Relaxed structures: Pb2SeTe

One point defect at a time was put into Pb2SeTe: Te-on-Se antisite; Pb interstitial; F interstitial. The perfect cell has 32 atoms. Its lattice was held, and the atoms relaxed.

A neutral Te-on-Se antisite in Pb2SeTe (Pmmn), 32-atom cell, relaxed in r2SCAN:
{"group": "Fmm2", "cell": {"a": 15.429, "b": 17.675, "c": 15.302}, "sites": [["Pb", "8d", 0.1258, 0, 0.5705], ["Pb", "8d", 0.1297, 0, 0.0639], ["Pb", "16e", 0.1233, 0.1243, 0.8044], ["Pb", "16e", 0.1261, 0.1296, 0.3048], ["Pb", "16e", 0.1263, 0.2489, 0.5726], ["Se", "4a", 0, 0, 0.7281], ["Se", "8c", 0, 0.2467, 0.7287], ["Se", "16e", 0.2492, 0.1258, 0.6475], ["Te", "4a", 0, 0, 0.2269], ["Te", "8b", 0.25, 0.25, 0.3986], ["Te", "8c", 0, 0.1246, 0.9802], ["Te", "8c", 0, 0.125, 0.4805], ["Te", "8d", 0.2454, 0, 0.3915]]}

A neutral Te-on-Se antisite in Pb2SeTe (Pmmn), 32-atom cell, relaxed in PBEsol:
{"group": "Fmm2", "cell": {"a": 15.267, "b": 17.375, "c": 15.073}, "sites": [["Pb", "8d", 0.1258, 0, 0.5707], ["Pb", "8d", 0.1307, 0, 0.0641], ["Pb", "16e", 0.1234, 0.1241, 0.8049], ["Pb", "16e", 0.1256, 0.1302, 0.3045], ["Pb", "16e", 0.1264, 0.2491, 0.5725], ["Se", "4a", 0, 0, 0.7295], ["Se", "8c", 0, 0.2467, 0.7294], ["Se", "16e", 0.2494, 0.1253, 0.6465], ["Te", "4a", 0, 0, 0.2275], ["Te", "8b", 0.25, 0.25, 0.4], ["Te", "8c", 0, 0.1248, 0.9793], ["Te", "8c", 0, 0.1252, 0.4789], ["Te", "8d", 0.2448, 0, 0.3924]]}

A neutral Pb interstitial in Pb2SeTe (Pmmn), 32-atom cell, relaxed in r2SCAN:
33
Lattice="-7.6508 0 -7.7143 7.6508 0 -7.7143 7.6508 -8.8376 0" pbc="T T T"
Te 8.328 -7.741 -13.508
Se 4.399 -5.555 -13.431
Pb 5.724 -7.78 -11.561
Pb 1.98 -5.588 -11.598
Pb 2.024 -1.105 -11.597
Pb 5.399 -3.723 -11.411
Se 3.256 -7.805 -9.764
Se 10.804 -7.666 -9.647
Te 7.031 -5.56 -9.579
Te -0.62 -5.487 -9.579
Se 3.153 -3.381 -9.647
Te -0.638 -1.105 -9.559
Te 6.85 -1.105 -9.316
Pb 2.145 -5.641 -7.811
Pb 9.795 -5.406 -7.811
Pb -5.687 -1.105 -7.797
Pb 2.132 -1.105 -7.783
Pb 5.531 -7.715 -7.647
Pb 13.253 -7.671 -7.638
Pb 5.602 -3.376 -7.639
Pb -2.12 -3.332 -7.647
Te 8.409 -7.564 -6.075
Te 0.758 -3.483 -6.075
Se -3.386 -1.105 -5.932
Te 8.328 -3.306 -5.794
Se 4.549 -1.105 -5.778
Se 4.399 -5.492 -5.717
Pb -0.711 -1.105 -4.636
Pb 1.98 -5.459 -3.884
Pb 5.724 -3.267 -3.846
Pb 2.414 -1.105 -3.818
Pb 5.399 -7.324 -3.697
Se 3.256 -3.242 -2.05

A neutral Pb interstitial in Pb2SeTe (Pmmn), 32-atom cell, relaxed in PBEsol:
33
Lattice="-7.5363 0 -7.6334 7.5363 0 -7.6334 7.5363 -8.6874 0" pbc="T T T"
Te 8.194 -7.601 -13.374
Se 4.361 -5.512 -13.261
Pb 5.652 -7.663 -11.433
Pb 1.961 -5.49 -11.445
Pb 1.947 -1.086 -11.43
Pb 5.357 -3.653 -11.279
Se 3.193 -7.691 -9.667
Se 10.631 -7.538 -9.549
Se 3.095 -3.322 -9.549
Te 6.954 -5.485 -9.44
Te -0.582 -5.374 -9.44
Te -0.636 -1.086 -9.377
Te 6.741 -1.086 -9.349
Pb -5.646 -1.086 -7.756
Pb 2.166 -5.588 -7.724
Pb 9.702 -5.271 -7.724
Pb 2.12 -1.086 -7.695
Pb 13.061 -7.554 -7.561
Pb 5.525 -3.305 -7.561
Pb 5.413 -7.565 -7.544
Pb -2.123 -3.294 -7.544
Te 8.284 -7.396 -6.017
Te 0.748 -3.463 -6.017
Se -3.42 -1.086 -5.84
Te 8.194 -3.258 -5.741
Se 4.514 -1.086 -5.713
Se 4.361 -5.347 -5.628
Pb -0.732 -1.086 -4.777
Pb 1.961 -5.369 -3.812
Pb 5.652 -3.196 -3.8
Pb 2.324 -1.086 -3.828
Pb 5.357 -7.206 -3.646
Se 3.193 -3.168 -2.034

A neutral F interstitial in Pb2SeTe (Pmmn), 32-atom cell, relaxed in r2SCAN:
33
Lattice="-7.6508 0 -7.7143 7.6508 0 -7.7143 7.6508 -8.8376 0" pbc="T T T"
Te 8.309 -7.749 -13.452
Se 4.449 -5.445 -13.375
Pb 5.546 -7.717 -11.658
Pb 5.773 -3.095 -11.715
Pb 2.095 -5.424 -11.623
Pb 1.998 -1.105 -11.625
Se 3.248 -7.774 -9.633
Te -0.663 -5.54 -9.575
Te 6.988 -5.507 -9.575
Te -0.669 -1.105 -9.585
Se 10.868 -7.764 -9.547
Se 3.217 -3.283 -9.547
Te 6.917 -1.105 -9.264
Pb 5.625 -7.716 -7.786
Pb 2.055 -5.568 -7.83
Pb 9.706 -5.479 -7.83
Pb -2.026 -3.331 -7.786
Pb -5.588 -1.105 -7.811
Pb 2.039 -1.105 -7.817
Pb 13.195 -7.669 -7.704
Pb 5.544 -3.378 -7.704
Te 8.419 -7.544 -5.821
Te 0.768 -3.503 -5.821
Se -3.368 -1.105 -5.755
Se 4.449 -5.602 -5.661
Te 8.309 -3.298 -5.738
Se 4.374 -1.105 -5.671
F -0.612 -1.105 -4.604
Pb 5.773 -7.952 -4.001
Pb 1.834 -1.105 -3.987
Pb 2.095 -5.623 -3.909
Pb 5.546 -3.33 -3.944
Se 3.248 -3.273 -1.919

A neutral F interstitial in Pb2SeTe (Pmmn), 32-atom cell, relaxed in PBEsol:
33
Lattice="-7.5363 0 -7.6334 7.5363 0 -7.6334 7.5363 -8.6874 0" pbc="T T T"
Te 8.17 -7.609 -13.369
Se 4.382 -5.34 -13.288
Pb 5.492 -7.578 -11.475
Pb 5.651 -3.076 -11.507
Pb 2.046 -5.363 -11.426
Pb 1.999 -1.086 -11.438
Se 3.169 -7.652 -9.613
Te -0.645 -1.086 -9.551
Se 10.712 -7.628 -9.547
Te -0.64 -5.45 -9.522
Te 6.896 -5.409 -9.522
Se 3.176 -3.232 -9.547
Te 6.818 -1.086 -9.212
Pb 2.052 -5.5 -7.691
Pb 9.588 -5.359 -7.691
Pb -5.525 -1.086 -7.683
Pb 2.002 -1.086 -7.671
Pb 5.544 -7.598 -7.622
Pb 12.999 -7.55 -7.559
Pb -1.993 -3.262 -7.622
Pb 5.463 -3.309 -7.559
Te 8.262 -7.437 -5.838
Te 0.726 -3.422 -5.838
Se -3.285 -1.086 -5.766
Se 4.382 -5.52 -5.655
Te 8.17 -3.25 -5.735
Se 4.323 -1.086 -5.682
F -0.592 -1.086 -4.568
Pb 5.651 -7.783 -3.873
Pb 1.82 -1.086 -3.872
Pb 2.046 -5.496 -3.792
Pb 5.492 -3.281 -3.842
Se 3.169 -3.208 -1.979
